Crystal record: Ca2HfSnO6 (P21/c)

Ca2HfSnO6 was derived from CaSnO3 (Pnma) by replacing 50% of the Sn by Hf in an ordered pattern.

VASP relaxed the cell in LDA, with PBE PAW potentials (O, Ca_sv, Sn_d, Hf_pv), a 520 eV cutoff, Gaussian smearing of 0.02 eV. That geometry also served for the hybrid HSE06@PBE (GPAW). A copy was also relaxed with the machine-learned potential SevenNet-l3i5+D3(BJ).

Computing times, on virtual CPUs of a shared server
Method | k-points | One run
LDA (VASP) | 4×3×4 | not given
HSE06@PBE (GPAW) | 2×2×2 | 5.1 min on 4 CPUs
SevenNet-l3i5+D3(BJ) | n/a | 1.5 s on 1 CPU
One run is the wall time to compute the 20-atom cell from scratch, at fixed geometry with those k-points, plus any analysis of its bands, orbitals and charges, which differs between methods.

Property | Method and value
Band gap (eV) | LDA gives 4.46, HSE06@PBE gives 6.42
Formation energy (eV/atom) | LDA gives −3.260, SevenNet-l3i5+D3(BJ) gives −2.946
Volume per atom (Å³) | LDA gives 12.11, SevenNet-l3i5+D3(BJ) gives 12.65
Bulk modulus (GPa) | SevenNet-l3i5+D3(BJ) gives 161
Harmonic-mean electron mass (m_e) | LDA gives 0.661

In LDA the gap is indirect; the valence edge is mainly O p; the conduction edge is mainly Sn s and Hf d.

At 0 K, SevenNet-l3i5+D3(BJ) finds no imaginary vibration in a supercell of 80 atoms. Its LDA energy of mixing from CaSnO3 and CaHfO3 in the Pnma structure is −6 meV/atom.

Monoclinic, P21/c (No. 14), with a = 5.463 Å, b = 5.653 Å, c = 9.540 Å, β = 124.7°
O 4e (0.857, 0.200, 0.055), 4e (0.245, 0.202, 0.443), 4e (0.644, 0.039, 0.250)
Ca 4e (0.234, 0.946, 0.249)
Hf 2b (1/2, 0, 0)
Sn 2c (0, 0, 1/2)

Ca has 8 O at 2.29 to 2.81 Å; Hf has 6 O at 2.05 Å; Sn has 6 O at 2.05 to 2.06 Å.